Relaxed structures: La4LuScO9

In La4LuScO9, one O atom in 18 (site 1 of 9) was replaced by N, P or Cl. All runs used one cell of 30 atoms, in which the atoms and the lattice relaxed.

La4LuScO9 (Cm), relaxed in HSE06:
{"group": "Cm", "cell": {"a": 18.836, "b": 3.935, "c": 6.461, "beta": 99.91}, "sites": [["La", "2a", 0.0651, 0.5, 0.7147], ["La", "2a", 0.099, 0, 0.2299], ["La", "2a", 0.2345, 0, 0.8684], ["La", "2a", 0.4002, 0.5, 0.775], ["Lu", "2a", 0.4114, 0, 0.2957], ["O", "2a", 0.0264, 0, 0.9048], ["O", "2a", 0.0287, 0.5, 0.313], ["O", "2a", 0.1279, 0, 0.6061], ["O", "2a", 0.1659, 0.5, 0.0484], ["O", "2a", 0.2472, 0, 0.2757], ["O", "2a", 0.2653, 0.5, 0.6678], ["O", "2a", 0.3613, 0, 0.9668], ["O", "2a", 0.367, 0.5, 0.3518], ["O", "2a", 0.4405, 0, 0.6299], ["Sc", "2a", 0.2598, 0.5, 0.3519]]}

N substituting for O (site 1 of 9) in La4LuScO9 (Cm), 1 in 18, spin-polarized, relaxed in HSE06:
30
Lattice="-0.5757 3.9503 6.4165 0.5758 3.9513 -6.4171 -9.4608 -1.9755 0.9316" pbc="T T T"
O 0.011 3.935 -5.723
La -7.142 1.992 -4.225
O -4.622 1.958 -3.794
O -2.06 3.938 -3.656
O -0.391 5.922 -1.967
N -0.211 1.991 -1.881
Sc -4.683 1.985 -1.766
O -6.691 2.064 -1.624
O -4.409 3.954 -1.285
La -1.757 3.994 -1.302
Lu -7.332 0.002 -1.167
Lu -7.657 3.947 -1.143
O -3.132 1.85 -0.06
O -3.12 6.04 -0.045
O -0.614 3.967 0.695
O -6.851 -0.001 0.941
O -6.875 3.951 0.884
La -4.514 -0.007 1.283
La -4.556 3.956 1.308
La -1.426 1.972 1.94
La -1.378 5.932 1.986
La -7.736 1.958 2.179
O -5.199 1.991 2.621
O -2.68 3.966 2.772
O -8.613 0.003 3.17
O -8.536 3.946 3.196
Sc -5.281 1.961 4.643
O -7.28 1.885 4.791
O -5.432 3.945 5.127
La -2.284 3.921 5.137

N substituting for O (site 1 of 9) in La4LuScO9 (Cm), 1 in 18, spin-polarized, relaxed in PBEsol:
30
Lattice="-0.5514 3.925 6.3789 0.5509 3.9242 -6.3784 -9.3731 -1.9617 0.8974" pbc="T T T"
O -0.022 3.912 -5.667
La -7.09 1.977 -4.234
O -4.599 1.95 -3.812
O -2.071 3.915 -3.616
N -0.208 1.971 -1.88
O -0.383 5.883 -1.943
Sc -4.637 1.971 -1.793
O -6.639 2.04 -1.645
O -4.384 3.929 -1.289
La -1.74 3.957 -1.283
Lu -7.296 0.002 -1.185
Lu -7.586 3.922 -1.164
O -3.082 1.864 -0.058
O -3.081 5.977 -0.019
O -0.611 3.937 0.714
O -6.79 -0.001 0.904
O -6.81 3.927 0.855
La -4.468 -0.006 1.25
La -4.499 3.932 1.257
La -1.419 1.96 1.94
La -1.382 5.891 1.988
La -7.655 1.948 2.132
O -5.153 1.975 2.562
O -2.664 3.935 2.775
O -8.519 0.003 3.122
O -8.455 3.922 3.152
Sc -5.209 1.952 4.576
O -7.202 1.884 4.727
O -5.322 3.92 5.092
La -2.254 3.901 5.112

N substituting for O (site 1 of 9) in La4LuScO9 (Cm), 1 in 18, spin-polarized, relaxed in r2SCAN:
30
Lattice="-0.5723 3.9603 6.427 0.5722 3.9605 -6.4271 -9.4535 -1.9801 0.9284" pbc="T T T"
O -0.006 3.947 -5.721
La -7.139 1.995 -4.251
O -4.622 1.965 -3.81
O -2.066 3.948 -3.648
O -0.371 5.938 -1.957
N -0.194 1.99 -1.875
Sc -4.682 1.99 -1.779
O -6.693 2.063 -1.622
O -4.426 3.964 -1.302
La -1.756 3.999 -1.296
Lu -7.331 0.002 -1.177
Lu -7.641 3.957 -1.155
O -3.127 1.875 -0.058
O -3.119 6.036 -0.033
O -0.619 3.974 0.709
O -6.848 -0.001 0.925
O -6.87 3.961 0.872
La -4.511 -0.006 1.281
La -4.546 3.966 1.29
La -1.427 1.978 1.952
La -1.384 5.945 1.998
La -7.726 1.965 2.163
O -5.196 1.994 2.615
O -2.682 3.974 2.788
O -8.594 0.003 3.169
O -8.524 3.956 3.197
Sc -5.276 1.967 4.64
O -7.277 1.897 4.802
La -2.288 3.931 5.149
O -5.407 3.955 5.13

P substituting for O (site 1 of 9) in La4LuScO9 (Cm), 1 in 18, spin-polarized, relaxed in HSE06:
30
Lattice="-0.6757 3.9728 6.3555 0.6855 3.9872 -6.3633 -9.7459 -2.0022 1.056" pbc="T T T"
O 0.004 3.896 -5.616
La -7.339 2.012 -4.178
O -4.701 1.941 -3.708
O -2.061 3.972 -3.557
O -0.393 5.997 -1.985
Sc -4.762 2.022 -1.691
O -6.763 2.132 -1.578
P 0.002 2.032 -1.444
O -4.438 3.982 -1.245
La -1.897 4.198 -1.236
Lu -7.207 0.002 -1.129
Lu -7.894 3.964 -1.089
O -3.172 6.089 -0.04
O -3.341 1.816 0.061
O -0.712 4.075 0.772
O -7.129 3.961 0.933
O -6.936 -0.013 1.038
La -4.648 -0.009 1.4
La -4.758 3.947 1.407
La -1.516 1.989 1.891
La -1.4 5.987 1.995
La -8.06 1.944 2.167
O -5.394 1.998 2.655
O -2.837 3.988 2.774
O -8.949 -0.018 3.163
O -8.781 3.969 3.271
Sc -5.516 1.918 4.641
O -7.494 1.823 4.778
La -2.576 3.835 5.129
O -5.633 3.939 5.093

P substituting for O (site 1 of 9) in La4LuScO9 (Cm), 1 in 18, spin-polarized, relaxed in PBEsol:
30
Lattice="-0.6579 3.9481 6.3124 0.6652 3.9537 -6.315 -9.6552 -1.984 1.0276" pbc="T T T"
O -0.016 3.867 -5.565
La -7.275 1.997 -4.18
O -4.683 1.933 -3.715
O -2.052 3.936 -3.518
O -0.391 5.948 -1.958
Sc -4.72 2.007 -1.707
O -6.713 2.115 -1.588
P 0.003 1.998 -1.399
O -4.404 3.956 -1.243
La -1.881 4.152 -1.21
Lu -7.154 0.005 -1.143
Lu -7.832 3.937 -1.1
O -3.156 6.027 0.019
O -3.294 1.829 0.06
O -0.701 4.044 0.783
O -7.051 3.94 0.907
O -6.875 -0.009 1.008
La -4.697 3.931 1.35
La -4.599 -0.011 1.371
La -1.503 1.976 1.878
La -1.397 5.938 2.011
La -7.968 1.936 2.122
O -5.355 1.989 2.6
O -2.809 3.966 2.766
O -8.856 -0.014 3.115
O -8.696 3.948 3.225
Sc -5.456 1.914 4.579
O -7.425 1.821 4.714
La -2.557 3.807 5.103
O -5.554 3.917 5.064

P substituting for O (site 1 of 9) in La4LuScO9 (Cm), 1 in 18, spin-polarized, relaxed in r2SCAN:
30
Lattice="-0.674 3.9829 6.3665 0.6821 3.9906 -6.3704 -9.7378 -2.003 1.0535" pbc="T T T"
O -0.01 3.899 -5.615
La -7.332 2.014 -4.204
O -4.71 1.947 -3.721
O -2.062 3.977 -3.548
O -0.374 6.003 -1.974
Sc -4.763 2.027 -1.701
O -6.766 2.133 -1.569
P 0.01 2.019 -1.436
O -4.447 3.991 -1.266
La -1.898 4.191 -1.224
Lu -7.202 0.004 -1.14
Lu -7.883 3.973 -1.098
O -3.192 6.082 -0.003
O -3.33 1.844 0.056
O -0.713 4.084 0.788
O -7.118 3.974 0.921
O -6.929 -0.009 1.023
La -4.644 -0.01 1.401
La -4.746 3.964 1.384
La -1.513 1.994 1.902
La -1.404 5.993 2.016
La -8.042 1.954 2.153
O -5.401 2.008 2.65
O -2.838 3.994 2.789
O -8.929 -0.015 3.162
O -8.761 3.982 3.27
Sc -5.515 1.928 4.64
O -7.493 1.837 4.79
La -2.588 3.841 5.145
O -5.619 3.952 5.101

Cl substituting for O (site 1 of 9) in La4LuScO9 (Cm), 1 in 18, spin-polarized, relaxed in HSE06:
30
Lattice="-0.6422 3.9799 6.4357 0.6413 3.9681 -6.4287 -9.62 -1.9848 1.016" pbc="T T T"
O -0.029 3.899 -5.716
La -7.283 1.997 -4.221
O -4.711 1.98 -3.733
O -2.044 3.898 -3.583
O -0.329 5.973 -1.966
Sc -4.697 2.04 -1.712
Cl -0.056 1.993 -1.571
O -6.707 2.105 -1.561
O -4.42 4 -1.259
Lu -7.079 -0.025 -1.19
La -1.92 4.233 -1.249
Lu -7.755 3.984 -1.126
O -3.21 1.816 -0.063
O -3.204 6.053 0.258
O -0.688 4.033 0.737
O -7.031 4.028 0.917
O -6.922 -0.048 0.952
La -4.593 -0.033 1.407
La -4.674 4.049 1.392
La -1.503 1.992 1.957
La -1.411 5.967 1.988
La -7.93 1.972 2.182
O -5.396 2.005 2.548
O -2.765 4.064 2.823
O -8.821 -0.002 3.186
O -8.653 3.974 3.3
Sc -5.351 1.935 4.55
O -7.387 1.861 4.756
O -5.503 3.938 5.114
La -2.621 3.776 5.21

Cl substituting for O (site 1 of 9) in La4LuScO9 (Cm), 1 in 18, spin-polarized, relaxed in PBEsol:
30
Lattice="-0.6317 3.9567 6.3752 0.6299 3.9473 -6.3698 -9.5488 -1.9727 0.9976" pbc="T T T"
O -0.039 3.885 -5.652
La -7.228 1.989 -4.195
O -4.687 1.971 -3.731
O -2.04 3.871 -3.546
O -0.334 5.94 -1.939
Sc -4.662 2.027 -1.718
O -6.669 2.095 -1.575
Cl -0.05 1.983 -1.54
Lu -7.034 -0.018 -1.185
O -4.401 3.974 -1.241
La -1.905 4.192 -1.227
Lu -7.706 3.962 -1.125
O -3.163 1.826 -0.064
O -3.175 6.012 0.211
O -0.681 4.004 0.743
O -6.877 -0.034 0.944
O -6.976 3.992 0.905
La -4.635 4.015 1.349
La -4.559 -0.028 1.379
La -1.5 1.98 1.938
La -1.403 5.933 1.976
La -7.863 1.962 2.149
O -5.346 1.992 2.518
O -2.746 4.043 2.8
O -8.753 0 3.144
O -8.593 3.954 3.257
Sc -5.308 1.927 4.517
O -7.334 1.854 4.712
O -5.454 3.924 5.079
La -2.591 3.765 5.162

Cl substituting for O (site 1 of 9) in La4LuScO9 (Cm), 1 in 18, spin-polarized, relaxed in r2SCAN:
30
Lattice="-0.6456 3.9892 6.4362 0.644 3.9782 -6.4297 -9.6243 -1.9887 1.0203" pbc="T T T"
O -0.039 3.909 -5.707
La -7.284 2.002 -4.236
O -4.718 1.984 -3.74
O -2.046 3.904 -3.573
O -0.312 5.989 -1.959
Sc -4.704 2.046 -1.718
O -6.717 2.109 -1.555
Cl -0.037 1.996 -1.548
O -4.439 4.008 -1.269
Lu -7.077 -0.022 -1.192
La -1.923 4.236 -1.241
Lu -7.751 3.995 -1.131
O -3.207 1.843 -0.06
O -3.218 6.058 0.249
O -0.694 4.042 0.75
O -6.922 -0.042 0.947
O -7.033 4.031 0.91
La -4.598 -0.031 1.407
La -4.675 4.053 1.378
La -1.505 1.996 1.96
La -1.414 5.98 2.001
La -7.93 1.979 2.17
O -5.396 2.01 2.554
O -2.77 4.075 2.832
O -8.817 -0.002 3.183
O -8.652 3.986 3.301
Sc -5.357 1.943 4.562
O -7.398 1.87 4.773
O -5.507 3.953 5.117
La -2.627 3.785 5.212
